Magnetic moments of Li2Co6Pd2In3 (P63/mmc)

The starting structure is that of Li4Cu6Al3 (P63/mmc), with Cu replaced by Co, Al replaced by In, and the Li on one of its sites replaced by Pd.

Method
VASP relaxed the atoms and the lattice in PBE, with PBE PAW potentials (Li_sv, Co, Pd, In_d), a 520 eV cutoff, Gaussian smearing of 0.1 eV and 6×6×2 k-points along the computed cell's own vectors. The spins are collinear and spin–orbit coupling is left out, so no moment has an orbital part. An atom's moment is the part within a sphere round it, so the atoms' moments needn't add up to the cell's. In a test, such moments on V to Ni lay typically 0.2 to 0.4 μB from measured ordered moments. In a test, a search of spin orders like the one below ended with antiparallel spins for three in four known antiferromagnets, and with parallel ones for seven in eight ferromagnets.

Computing times, on virtual CPUs of a shared Intel Xeon server
Method | k-points | Work | Runs | Total CPU time
PBE (VASP) | 6×6×2 | 1 cell of 26 atoms, relaxed | 7 | 20 h
A total includes any relaxation, mostly from another method's geometry, and further runs for band edges, spin states, other properties or references, whose cells and meshes can differ.

The PBE formation energy is against the pure elements, each relaxed by the same method, and has no fitted corrections. In a test on known compounds, such values lay typically 0.05 eV per atom from measured enthalpies, and over 0.18 in one case of ten. It doesn't show whether the crystal is stable against other compounds.

Structure
The crystal is hexagonal (P63/mmc). Its 26-atom cell in fractional coordinates:
a, b, c = 4.836, 4.836, 19.195 Å; α, β, γ = 90°, 90°, 120°
Li 0.6667 0.3333 0.75
Li 0.3333 0.6667 0.25
Li 0 0 0.75
Li 0 0 0.25
Co 0.3379 0.169 0.6155
Co 0.6621 0.831 0.3845
Co 0.831 0.169 0.6155
Co 0.6621 0.831 0.1155
Co 0.169 0.831 0.3845
Co 0.3379 0.169 0.8845
Co 0.831 0.6621 0.6155
Co 0.169 0.831 0.1155
Co 0.169 0.3379 0.3845
Co 0.831 0.169 0.8845
Co 0.169 0.3379 0.1155
Co 0.831 0.6621 0.8845
Pd 0.6667 0.3333 0.0259
Pd 0.3333 0.6667 0.9741
Pd 0.3333 0.6667 0.5259
Pd 0.6667 0.3333 0.4741
In 0 0 0.5
In 0 0 0
In 0.6667 0.3333 0.1752
In 0.3333 0.6667 0.8248
In 0.3333 0.6667 0.6752
In 0.6667 0.3333 0.3248

Spin moments in μB, in the same order of atoms:
PBE: 0.00 0.00 0.00 0.00 1.60 1.60 1.60 −1.60 1.60 −1.60 1.60 −1.60 1.60 −1.60 −1.60 −1.60 −0.08 −0.08 0.08 0.08 −0.05 0.05 0.04 0.04 −0.04 −0.04

Results
Net spin moment of the 26-atom cell: PBE gives 0.00 μB
Formation energy: PBE gives 0.012 eV/atom
Volume: PBE gives 14.95 Å³ per atom

In PBE the state given has antiparallel spins that cancel, and no gap or one of under 0.1 eV. Its spins started with sizes of 2.5 μB on Co. The crystal was first relaxed from a start with parallel spins, and two other patterns of signs were then tried at that geometry. The lower lay 8 meV per atom of Co below the first state, so it was relaxed in its turn and is the one given. The first had parallel spins, with a net moment of 18.45 μB for this cell. So small a difference leaves the true order open. The relaxation kept the symmetry of the atoms and their starting spins. Any distortions of under 0.02 Å were then averaged out.